Relaxed structures: Mg2Rh3In

Films of Mg2Rh3In with (110) faces were cut to different thicknesses. Each has the bulk's composition, and bare surfaces. The in-plane lattice was held at the bulk's, and all atoms relaxed.

The (110) surface of Mg2Rh3In (P4/mmm), 4.4 Å film, relaxed in r2SCAN:
12
Lattice="9.3278 0 0 0 4.4405 0 0 0 15.2134" pbc="T T F"
Mg 1.582 2.22 6.249
Mg 7.746 2.22 6.249
In 4.664 2.22 6.269
Rh 3.08 0 6.727
Rh 6.247 0 6.727
Rh 0 0 6.894
Rh 0 2.22 8.319
Rh 3.08 2.22 8.486
Rh 6.247 2.22 8.486
In 4.664 0 8.945
Mg 1.582 0 8.965
Mg 7.746 0 8.965

The (110) surface of Mg2Rh3In (P4/mmm), 4.4 Å film, relaxed in PBEsol:
12
Lattice="9.2913 0 0 0 4.4268 0 0 0 15.2134" pbc="T T F"
Mg 1.575 2.213 6.188
Mg 7.716 2.213 6.188
In 4.646 2.213 6.257
Rh 3.054 0 6.765
Rh 6.237 0 6.765
Rh 0 0 6.938
Rh 0 2.213 8.276
Rh 3.054 2.213 8.448
Rh 6.237 2.213 8.448
Mg 1.575 0 9.025
In 4.646 0 8.957
Mg 7.716 0 9.025

The (110) surface of Mg2Rh3In (P4/mmm), 4.4 Å film, relaxed in r2SCAN+SOC:
12
Lattice="9.3275 0 0 0 4.4412 0 0 0 15.2134" pbc="T T F"
Mg 1.581 2.221 6.247
Mg 7.746 2.221 6.247
In 4.664 2.221 6.263
Rh 3.083 0 6.73
Rh 6.245 0 6.73
Rh 0 0 6.891
Rh 0 2.221 8.322
Rh 3.083 2.221 8.483
Rh 6.245 2.221 8.483
Mg 1.581 0 8.967
In 4.664 0 8.951
Mg 7.746 0 8.967

The (110) surface of Mg2Rh3In (P4/mmm), 6.6 Å film, relaxed in r2SCAN:
18
Lattice="9.3278 0 0 0 4.4405 0 0 0 17.4268" pbc="T T F"
In 4.664 2.22 6.308
Mg 1.532 2.22 6.482
Mg 7.796 2.22 6.482
Rh 0 0 6.622
Rh 3.099 0 6.596
Rh 6.229 0 6.596
Mg 1.526 0 8.713
In 4.664 0 8.713
Mg 7.802 0 8.713
Rh 0 2.22 8.713
Rh 3.089 2.22 8.713
Rh 6.238 2.22 8.713
Rh 0 0 10.804
Rh 3.099 0 10.831
Rh 6.229 0 10.831
Mg 1.532 2.22 10.945
Mg 7.796 2.22 10.945
In 4.664 2.22 11.119

The (110) surface of Mg2Rh3In (P4/mmm), 6.6 Å film, relaxed in PBEsol:
18
Lattice="9.2913 0 0 0 4.4268 0 0 0 17.4268" pbc="T T F"
In 4.646 2.213 6.322
Mg 1.527 2.213 6.464
Mg 7.764 2.213 6.464
Rh 0 0 6.639
Rh 3.088 0 6.606
Rh 6.203 0 6.606
Mg 1.526 0 8.713
In 4.646 0 8.713
Mg 7.765 0 8.713
Rh 0 2.213 8.713
Rh 3.079 2.213 8.713
Rh 6.212 2.213 8.713
Rh 0 0 10.787
Rh 3.088 0 10.821
Rh 6.203 0 10.821
Mg 1.527 2.213 10.963
Mg 7.764 2.213 10.963
In 4.646 2.213 11.105

The (110) surface of Mg2Rh3In (P4/mmm), 6.6 Å film, relaxed in r2SCAN+SOC:
18
Lattice="9.3275 0 0 0 4.4412 0 0 0 17.4268" pbc="T T F"
In 4.664 2.221 6.31
Mg 1.533 2.221 6.482
Mg 7.795 2.221 6.482
Rh 0 0 6.621
Rh 3.098 0 6.596
Rh 6.23 0 6.596
Mg 1.527 0 8.713
In 4.664 0 8.713
Mg 7.801 0 8.713
Rh 0 2.221 8.713
Rh 3.09 2.221 8.713
Rh 6.237 2.221 8.713
Rh 0 0 10.805
Rh 3.098 0 10.831
Rh 6.23 0 10.831
Mg 1.533 2.221 10.945
Mg 7.795 2.221 10.945
In 4.664 2.221 11.117

The (110) surface of Mg2Rh3In (P4/mmm), 8.9 Å film, relaxed in r2SCAN+SOC:
24
Lattice="9.3275 0 0 0 4.4412 0 0 0 19.6402" pbc="T T F"
In 4.664 2.221 6.298
Mg 1.539 2.221 6.443
Mg 7.789 2.221 6.443
Rh 3.075 0 6.617
Rh 6.253 0 6.617
Rh 0 0 6.657
In 4.664 0 8.748
Rh 0 2.221 8.666
Rh 3.08 2.221 8.664
Rh 6.248 2.221 8.664
Mg 1.524 0 8.776
Mg 7.804 0 8.776
Mg 1.524 2.221 10.865
In 4.664 2.221 10.892
Mg 7.804 2.221 10.865
Rh 0 0 10.974
Rh 3.08 0 10.977
Rh 6.248 0 10.977
Rh 0 2.221 12.983
Rh 3.075 2.221 13.023
Rh 6.253 2.221 13.023
Mg 1.539 0 13.197
Mg 7.789 0 13.197
In 4.664 0 13.342
